SrHfV2O8 (C2/m)

The starting structure is a calculated one, made by putting other elements into a structure from the Materials Project or the Crystallography Open Database and relaxing it with the learned potential PET-OMat.

The geometry is from HSE06 (our DFT code, 420 eV cutoff) under symmetry constraints. Single-point runs followed with G0W0@HSE06 (VASP). Values from r2SCAN (our DFT code) follow a separate relaxation.

Computing times, on virtual CPUs of a shared AMD EPYC server
Method | k-points | One run
HSE06 (our DFT code) | 6×6×4 | 79 s on 4 CPUs
HSE06 (VASP) | 3×3×2 | not given
r2SCAN (our DFT code) | 6×6×4 | 76 s on 1 CPU
MGGAC (VASP) | 6×6×4 | not given
B1WC (VASP) | 3×3×2 | not given
G0W0@HSE06 (VASP) | 2×2×2 | not given
evGW@r2SCAN (VASP) | 2×2×2 | not given
G0W0+BSE (VASP) | 4×4×3 | not given
One run is the wall time to compute the 12-atom cell from scratch, at fixed geometry with those k-points, plus any analysis of its bands, orbitals and charges, which differs between methods. Semilocal runs correct the energies, forces and stresses of HSE06 (VASP) for a coarse k-mesh, and a single run's time leaves them out. The time of a method with +BSE in its name includes its semilocal bands and screening, but not the run whose gap it borrows.

The G0W0@HSE06 gap is rough, as its basis and k-mesh aren't fully converged.

The crystal is monoclinic (C2/m). Its primitive cell in fractional coordinates:
a, b, c = 5.276, 5.276, 7.348 Å; α, β, γ = 90.25°, 90.25°, 65.62°
O 0.2254 0.2254 0.5655
O 0.7746 0.7746 0.4345
O 0.284 0.284 0.9282
O 0.716 0.716 0.0718
O 0.7864 0.2782 0.2938
O 0.2136 0.7218 0.7062
O 0.7218 0.2136 0.7062
O 0.2782 0.7864 0.2938
V 0.3602 0.3602 0.7273
V 0.6398 0.6398 0.2727
Sr 0 0 0
Hf 0 0 0.5

At 0 K, PBEsol in our DFT code finds it unstable, with imaginary vibration at the zone centre (down to 30i cm⁻¹).

Property | Method and value
Band gap (eV) | HSE06 gives 4.69, G0W0@HSE06 gives 5.86, r2SCAN gives 3.47
Formation energy (eV/atom) | HSE06 gives −2.958, r2SCAN gives −3.081
Volume per atom (Å³) | HSE06 gives 15.53, r2SCAN gives 15.32
Harmonic-mean electron mass (m_e) | r2SCAN gives 1.193

In HSE06 the gap is indirect; the valence edge is mainly O p; the conduction edge is mainly V d and Hf d. evGW@r2SCAN tends to overestimate gaps. The self-consistent evGW@r2SCAN in the program VASP gives a band gap of 6.57 eV. mBJ in the program VASP has no result, as it failed a test of convergence. Excitons were added by the Bethe-Salpeter equation (G0W0+BSE, in VASP), on PBEsol bands moved rigidly to the gap of G0W0@HSE06. In tests, such excitons' binding energies lay up to 35% above those of published calculations. The ions are held still. In a polar crystal their screening weakens the real binding, at times severalfold if it is well under 1 eV. The equation's k-mesh and limited bands can put its refractive index 5% off, or 10% near the absorption edge. Too narrow a borrowed gap puts the excitons too low by as much, and an index too high. In G0W0+BSE, the lowest direct exciton's binding energy is 1.36 eV, the lowest bright exciton's energy is 4.69 eV and the mean refractive index at 589 nm is 1.91. The binding energy counts from the smallest direct gap, and that exciton is dark or weak.